Relaxed structures: Sc2RuIn

Hydrostatic pressure was applied to Sc2RuIn. The atoms and the lattice relaxed at each pressure.

Sc2RuIn (P4/mmm), relaxed in LDA+SOC (VASP):
{"group": "P4/mmm", "cell": {"a": 3.233, "c": 6.984}, "sites": [["In", "1d", 0.5, 0.5, 0.5], ["Ru", "1c", 0.5, 0.5, 0], ["Sc", "2g", 0, 0, 0.2126]]}

Sc2RuIn (P4/mmm), relaxed in mBEEF (VASP):
{"group": "P4/mmm", "cell": {"a": 3.287, "c": 7.172}, "sites": [["In", "1d", 0.5, 0.5, 0.5], ["Ru", "1c", 0.5, 0.5, 0], ["Sc", "2g", 0, 0, 0.2113]]}

Sc2RuIn (P4/mmm), relaxed in MS2 (VASP):
{"group": "P4/mmm", "cell": {"a": 3.291, "c": 7.09}, "sites": [["In", "1d", 0.5, 0.5, 0.5], ["Ru", "1c", 0.5, 0.5, 0], ["Sc", "2g", 0, 0, 0.2134]]}

Sc2RuIn (P4/mmm), relaxed in HSE06 (our DFT code):
{"group": "P4/mmm", "cell": {"a": 3.276, "c": 7.238}, "sites": [["In", "1d", 0.5, 0.5, 0.5], ["Ru", "1c", 0.5, 0.5, 0], ["Sc", "2g", 0, 0, 0.2077]]}

Sc2RuIn (P4/mmm), at 1.5 GPa, relaxed in r2SCAN (our DFT code):
{"group": "P4/mmm", "cell": {"a": 3.287, "c": 7.058}, "sites": [["In", "1d", 0.5, 0.5, 0.5], ["Ru", "1c", 0.5, 0.5, 0], ["Sc", "2g", 0, 0, 0.2125]]}

Sc2RuIn (P4/mmm), at 1.5 GPa, relaxed in PBEsol (our DFT code):
{"group": "P4/mmm", "cell": {"a": 3.25, "c": 7.027}, "sites": [["In", "1d", 0.5, 0.5, 0.5], ["Ru", "1c", 0.5, 0.5, 0], ["Sc", "2g", 0, 0, 0.2125]]}

Sc2RuIn (P4/mmm), at 1.5 GPa, relaxed in mBEEF (VASP):
{"group": "P4/mmm", "cell": {"a": 3.273, "c": 7.126}, "sites": [["In", "1d", 0.5, 0.5, 0.5], ["Ru", "1c", 0.5, 0.5, 0], ["Sc", "2g", 0, 0, 0.2121]]}

Sc2RuIn (P4/mmm), at 1.5 GPa, relaxed in MS2 (VASP):
{"group": "P4/mmm", "cell": {"a": 3.281, "c": 7.033}, "sites": [["In", "1d", 0.5, 0.5, 0.5], ["Ru", "1c", 0.5, 0.5, 0], ["Sc", "2g", 0, 0, 0.2144]]}

Sc2RuIn (P4/mmm), at 1.5 GPa, relaxed in HSE06 (our DFT code):
{"group": "P4/mmm", "cell": {"a": 3.277, "c": 7.1}, "sites": [["In", "1d", 0.5, 0.5, 0.5], ["Ru", "1c", 0.5, 0.5, 0], ["Sc", "2g", 0, 0, 0.2104]]}

Sc2RuIn (P4/mmm), at 3 GPa, relaxed in r2SCAN (our DFT code):
{"group": "P4/mmm", "cell": {"a": 3.277, "c": 7.003}, "sites": [["In", "1d", 0.5, 0.5, 0.5], ["Ru", "1c", 0.5, 0.5, 0], ["Sc", "2g", 0, 0, 0.2134]]}

Sc2RuIn (P4/mmm), at 3 GPa, relaxed in PBEsol (our DFT code):
{"group": "P4/mmm", "cell": {"a": 3.24, "c": 6.975}, "sites": [["In", "1d", 0.5, 0.5, 0.5], ["Ru", "1c", 0.5, 0.5, 0], ["Sc", "2g", 0, 0, 0.2133]]}

Sc2RuIn (P4/mmm), at 3 GPa, relaxed in mBEEF (VASP):
{"group": "P4/mmm", "cell": {"a": 3.263, "c": 7.07}, "sites": [["In", "1d", 0.5, 0.5, 0.5], ["Ru", "1c", 0.5, 0.5, 0], ["Sc", "2g", 0, 0, 0.2133]]}

Sc2RuIn (P4/mmm), at 3 GPa, relaxed in MS2 (VASP):
{"group": "P4/mmm", "cell": {"a": 3.273, "c": 6.974}, "sites": [["In", "1d", 0.5, 0.5, 0.5], ["Ru", "1c", 0.5, 0.5, 0], ["Sc", "2g", 0, 0, 0.2154]]}

Sc2RuIn (P4/mmm), at 3 GPa, relaxed in HSE06 (our DFT code):
{"group": "P4/mmm", "cell": {"a": 3.271, "c": 7.026}, "sites": [["In", "1d", 0.5, 0.5, 0.5], ["Ru", "1c", 0.5, 0.5, 0], ["Sc", "2g", 0, 0, 0.2117]]}

Sc2RuIn (P4/mmm), at 4.5 GPa, relaxed in r2SCAN (our DFT code):
{"group": "P4/mmm", "cell": {"a": 3.268, "c": 6.951}, "sites": [["In", "1d", 0.5, 0.5, 0.5], ["Ru", "1c", 0.5, 0.5, 0], ["Sc", "2g", 0, 0, 0.2142]]}

Sc2RuIn (P4/mmm), at 4.5 GPa, relaxed in PBEsol (our DFT code):
{"group": "P4/mmm", "cell": {"a": 3.231, "c": 6.925}, "sites": [["In", "1d", 0.5, 0.5, 0.5], ["Ru", "1c", 0.5, 0.5, 0], ["Sc", "2g", 0, 0, 0.2141]]}

Sc2RuIn (P4/mmm), at 4.5 GPa, relaxed in mBEEF (VASP):
{"group": "P4/mmm", "cell": {"a": 3.259, "c": 6.985}, "sites": [["In", "1d", 0.5, 0.5, 0.5], ["Ru", "1c", 0.5, 0.5, 0], ["Sc", "2g", 0, 0, 0.215]]}

Sc2RuIn (P4/mmm), at 4.5 GPa, relaxed in MS2 (VASP):
{"group": "P4/mmm", "cell": {"a": 3.264, "c": 6.918}, "sites": [["In", "1d", 0.5, 0.5, 0.5], ["Ru", "1c", 0.5, 0.5, 0], ["Sc", "2g", 0, 0, 0.2164]]}

Sc2RuIn (P4/mmm), at 4.5 GPa, relaxed in HSE06 (our DFT code):
{"group": "P4/mmm", "cell": {"a": 3.264, "c": 6.964}, "sites": [["In", "1d", 0.5, 0.5, 0.5], ["Ru", "1c", 0.5, 0.5, 0], ["Sc", "2g", 0, 0, 0.2128]]}

Sc2RuIn (P4/mmm), at 6 GPa, relaxed in r2SCAN (our DFT code):
{"group": "P4/mmm", "cell": {"a": 3.26, "c": 6.901}, "sites": [["In", "1d", 0.5, 0.5, 0.5], ["Ru", "1c", 0.5, 0.5, 0], ["Sc", "2g", 0, 0, 0.215]]}

Sc2RuIn (P4/mmm), at 6 GPa, relaxed in PBEsol (our DFT code):
{"group": "P4/mmm", "cell": {"a": 3.223, "c": 6.877}, "sites": [["In", "1d", 0.5, 0.5, 0.5], ["Ru", "1c", 0.5, 0.5, 0], ["Sc", "2g", 0, 0, 0.2149]]}

Sc2RuIn (P4/mmm), at 6 GPa, relaxed in LDA+SOC (VASP):
{"group": "P4/mmm", "cell": {"a": 3.198, "c": 6.796}, "sites": [["In", "1d", 0.5, 0.5, 0.5], ["Ru", "1c", 0.5, 0.5, 0], ["Sc", "2g", 0, 0, 0.2157]]}

Sc2RuIn (P4/mmm), at 6 GPa, relaxed in mBEEF (VASP):
{"group": "P4/mmm", "cell": {"a": 3.251, "c": 6.93}, "sites": [["In", "1d", 0.5, 0.5, 0.5], ["Ru", "1c", 0.5, 0.5, 0], ["Sc", "2g", 0, 0, 0.2161]]}

Sc2RuIn (P4/mmm), at 6 GPa, relaxed in MS2 (VASP):
{"group": "P4/mmm", "cell": {"a": 3.255, "c": 6.877}, "sites": [["In", "1d", 0.5, 0.5, 0.5], ["Ru", "1c", 0.5, 0.5, 0], ["Sc", "2g", 0, 0, 0.2169]]}

Sc2RuIn (P4/mmm), at 6 GPa, relaxed in HSE06 (our DFT code):
{"group": "P4/mmm", "cell": {"a": 3.256, "c": 6.91}, "sites": [["In", "1d", 0.5, 0.5, 0.5], ["Ru", "1c", 0.5, 0.5, 0], ["Sc", "2g", 0, 0, 0.2137]]}
